Tetragonal Sc2PSe from first principles

This crystal was derived from Sc2AsSe (P4/mmm) by replacing As by P.

VASP relaxed the cell in r2SCAN, with PBE PAW potentials (P, Sc_sv, Se), a 450 eV cutoff, Gaussian smearing of 0.1 eV. A copy was also relaxed with the hybrid HSE06 (VASP).

Computing times, on virtual CPUs of a shared Intel Xeon server
Method | k-points | One run
r2SCAN (VASP) | 10×10×7 | 81 s on 1 CPU
TPSS (VASP) | 10×10×7 | 2.5 min on 1 CPU
TM (VASP) | 10×10×7 | 6.3 min on 1 CPU
HSE06 (VASP) | 8×8×6 | 4.9 min on 16 CPUs
One run is the wall time to compute the 4-atom cell from scratch, at fixed geometry with those k-points, plus any analysis of its bands, orbitals and charges, which differs between methods. HSE06 (VASP) takes its exact exchange from every second k-point along each axis.

The formation energy's elemental references include orthorhombic P. The thermal expansion is from quasi-harmonic theory to first order, for the perfect crystal. Against 74 measured crystals, r2SCAN's mean coefficient was typically 10% off, and one time in ten 30% or more. PBEsol's was no worse, at 9% and 21%. The phonons were computed in supercells, with k-meshes of their own and a smearing of 0.3 eV. The learned potential's expansion is only a rough guide: typically 10% off PBEsol's, and at times a third or more. A metal's electrons add a small part, which the learned potential leaves out. Against 8 measured crystals, r2SCAN and PBEsol were typically about a fifth too low across the c axis, and a tenth off along it. The c axis is each cell's own axis of highest symmetry. HSE06 tends to make a metal's bands too wide and its moments too large, so a GGA is often nearer to measurement.

The crystal is tetragonal (P4/mmm). Its primitive cell in POSCAR format:
Sc2PSe
1.0
3.8114 0 0
0 3.8114 0
0 0 5.3806
Sc P Se
2 1 1
Direct
0 0 0
0.5 0.5 0.5
0 0 0.5
0.5 0.5 0

Property | Method and value
Formation energy (eV/atom) | r2SCAN gives −1.803, HSE06 gives −1.779
Volume per atom (Å³) | r2SCAN gives 19.54, HSE06 gives 19.27
Mean linear thermal expansion coefficient at 300 K (10⁻⁶/K) | r2SCAN gives 11.2
Thermal expansion coefficient across the c axis at 300 K (10⁻⁶/K) | r2SCAN gives 11.2

It has no band gap in r2SCAN, and the states at the Fermi level are mainly Sc d. It has none in HSE06 either.

At 0 K, r2SCAN finds no imaginary vibration at the zone centre.